Crystal record: Fe2Ni12AlGa (I4/mmm)

This crystal was derived from FeNi6Ga (P4/mmm) by replacing 50% of the Ga by Al in an ordered pattern.

How was it computed?
VASP relaxed the cell in PBEsol, with PBE PAW potentials (Al, Fe, Ni, Ga_d), a 450 eV cutoff, Gaussian smearing of 0.1 eV. A copy was also relaxed with the machine-learned potential MACE-MPA-0.

Computing times, on virtual CPUs of a shared Intel Xeon server
Method | k-points | One run
PBEsol (VASP) | 6×6×6 | not given
r2SCAN (VASP) | 6×6×6 | not given
MACE-MPA-0 | n/a | 1.2 s on 1 CPU
PBEsol+DMFT (w2dynamics) | 8×8×8 | 17 min on 16 CPUs
One run is the wall time to compute the 16-atom cell from scratch, at fixed geometry with those k-points, plus any analysis of its bands, orbitals and charges, which differs between methods. DMFT's k-points and times are for primitive cells, which can have fewer atoms, and one run covers its bands and all the iterations of its loop.

The anisotropy is the energy with the spins across an axis, as a mean over such directions, less that with them along it. Here that axis is the crystal's main axis of symmetry. It is the spin-orbit part alone, with no dipolar or shape energy, for a perfectly ordered crystal at 0 K, from the magnetic force theorem on a finer k-mesh than the one listed (in the first method, 13×13×13). In tests on 17 metals, PBEsol gave the measured sign for 16, but came within a factor of two for only 10. The spins were started parallel, and another order may lie lower.

Where are the atoms?
data_Fe2Ni12AlGa
_symmetry_space_group_name_H-M 'I4/mmm'
_symmetry_Int_Tables_number 139
_cell_length_a 4.965
_cell_length_b 4.965
_cell_length_c 13.959
_cell_angle_alpha 90
_cell_angle_beta 90
_cell_angle_gamma 90
loop_
_atom_site_label
_atom_site_fract_x
_atom_site_fract_y
_atom_site_fract_z
Fe1 0 0 0.2491
Ni1 0 0.5 0.25
Ni2 0 0.5 0
Ni3 0.2499 0.2499 0.1276
Al1 0 0 0
Ga1 0 0 0.5

What does the calculation predict?
Formation energy (eV/atom): PBEsol gives −0.233, MACE-MPA-0 gives −0.227
Spin moment per atom (μB): PBEsol gives 0.66
Volume per atom (Å³): PBEsol gives 10.76, MACE-MPA-0 gives 11.27
Magnetocrystalline anisotropy (positive for an easy axis), in meV/atom: PBEsol gives 0.006

It has no band gap in PBEsol, and the states at the Fermi level are mainly Ni d. Dynamical mean-field theory (PBEsol+DMFT in w2dynamics; U = 6.6 eV and J = 0.82 eV on Fe d; U = 8.5 eV and J = 0.93 eV on Ni d) describes the paramagnet at 600 K. Such results depend on U and J. The paramagnet is a bad metal, in which d electrons of Fe scatter too strongly to form quasiparticles, so it has no mass enhancement. It has unscreened d moments of up to 2.5 μB.

What is known of its stability?
At 0 K, MACE-MPA-0 finds no imaginary vibration in a supercell of 64 atoms.